Relaxed structures: Ni2InO4

In Ni2InO4, one O atom in 16 was replaced by H or S. All runs used one cell of 28 atoms, in which the atoms and the lattice relaxed.

H substituting for O in Ni2InO4 (I41/amd), 1 in 16, spin-polarized, relaxed in PBEsol:
28
Lattice="4.2086 0 -4.2086 4.2139 -0.0024 4.2139 0.0022 -8.4799 0.0022" pbc="T T T"
O 3.315 -3.327 -3.259
Ni 3.147 -5.303 -3.13
O 3.041 -7.258 -2.985
O 1.223 -7.258 -1.168
H 3.027 -5.373 -1.182
O 5.389 -3.078 -1.191
Ni 3.146 -7.414 -1.063
Ni 1.079 -5.303 -1.061
Ni 5.259 -1.062 -1.051
O 5.092 -7.533 -0.935
O 0.95 -3.327 -0.894
O 3.291 -0.949 -0.918
In 4.151 -4.302 -0.058
In 0.015 -8.476 0.015
O 3.274 -7.533 0.883
O 0.937 -5.141 0.937
O 5.119 -0.906 0.91
Ni 5.26 -7.413 1.051
Ni 1.063 -3.187 1.063
Ni 3.158 -1.062 1.05
O 5.399 -5.434 1.19
O 3.018 -3.078 1.18
O 1.194 -1.228 1.194
In 2.116 -6.356 2.116
In 6.303 -2.118 2.094
O 3.033 -1.184 3.033
Ni 3.169 -3.2 3.169
O 3.305 -5.182 3.305

S substituting for O in Ni2InO4 (I41/amd), 1 in 16, spin-polarized, relaxed in PBEsol:
28
Lattice="4.26 0 -4.26 4.2725 0.0116 4.2725 -0.0114 -8.5826 -0.0114" pbc="T T T"
In 2.139 -2.138 -2.121
O 5.518 -2.979 -1.202
Ni 3.195 -7.615 -1.065
S 3.135 -5.461 -1.125
Ni 5.353 -1.061 -1.068
O 5.192 -7.722 -0.946
O 3.337 -0.982 -0.923
In 0.01 -0.007 0.01
In 4.522 -4.014 0.262
O 3.314 -7.722 0.932
O 0.87 -5.233 0.87
O 7.537 -3.328 0.858
O 5.171 -0.994 0.911
Ni 7.456 -5.364 0.989
Ni 1.035 -3.211 1.035
Ni 5.322 -7.54 1.062
Ni 3.192 -1.061 1.093
O 7.308 -7.423 1.201
O 5.493 -5.531 1.233
O 1.219 -1.184 1.219
O 3.058 -2.979 1.258
In 2.077 -6.468 2.077
O 5.461 -7.423 3.048
O 3.073 -1.147 3.073
Ni 5.249 -5.364 3.196
Ni 3.185 -3.161 3.185
O 3.267 -5.241 3.267
O 5.118 -3.328 3.277
